Relaxed structures: Ge3C

One point defect at a time was put into Ge3C: C vacancy; Ge-on-C antisite; Ge vacancy (next to 1 C). The perfect cell has 28 atoms. Its lattice was held, and the atoms relaxed.

A neutral C vacancy in Ge3C (R3m), 28-atom cell, relaxed in PBE (GPAW):
{"group": "R3", "cell": {"a": 9.695, "c": 18.446}, "sites": [["C", "9b", 0.0383, 0.8093, 0.662], ["C", "9b", 0.1528, 0.4371, 0.9927], ["Ge", "3a", 0, 0, 0.3562], ["Ge", "3a", 0, 0, 0.4926], ["Ge", "3a", 0, 0, 0.9725], ["Ge", "9b", 0.0525, 0.7866, 0.0262], ["Ge", "9b", 0.0623, 0.8104, 0.1606], ["Ge", "9b", 0.0643, 0.8164, 0.5535], ["Ge", "9b", 0.1426, 0.4329, 0.3634], ["Ge", "9b", 0.1455, 0.419, 0.8837], ["Ge", "9b", 0.1796, 0.0339, 0.8346]]}

A neutral Ge-on-C antisite in Ge3C (R3m), 28-atom cell, relaxed in PBE (GPAW):
{"group": "R3", "cell": {"a": 9.695, "c": 18.446}, "sites": [["C", "9b", 0.038, 0.8094, 0.6683], ["C", "9b", 0.1503, 0.4386, 0.9971], ["Ge", "3a", 0, 0, 0.3627], ["Ge", "3a", 0, 0, 0.4988], ["Ge", "3a", 0, 0, 0.8691], ["Ge", "3a", 0, 0, 0.9987], ["Ge", "9b", 0.0451, 0.8107, 0.5595], ["Ge", "9b", 0.0511, 0.8064, 0.1659], ["Ge", "9b", 0.055, 0.7829, 0.0334], ["Ge", "9b", 0.1355, 0.4163, 0.4971], ["Ge", "9b", 0.1375, 0.4264, 0.3645], ["Ge", "9b", 0.1466, 0.4299, 0.8878]]}

A neutral Ge vacancy (next to 1 C) in Ge3C (R3m), 28-atom cell, relaxed in PBE (GPAW):
{"group": "R3", "cell": {"a": 9.695, "c": 18.446}, "sites": [["C", "3a", 0, 0, 0.8606], ["C", "9b", 0.0535, 0.8114, 0.5206], ["C", "9b", 0.1419, 0.4252, 0.8551], ["Ge", "3a", 0, 0, 0.2192], ["Ge", "3a", 0, 0, 0.3554], ["Ge", "9b", 0.0445, 0.8169, 0.8869], ["Ge", "9b", 0.0623, 0.8132, 0.0221], ["Ge", "9b", 0.0683, 0.8141, 0.4122], ["Ge", "9b", 0.1441, 0.4159, 0.7459], ["Ge", "9b", 0.1456, 0.4305, 0.222], ["Ge", "9b", 0.1771, 0.0316, 0.6912]]}
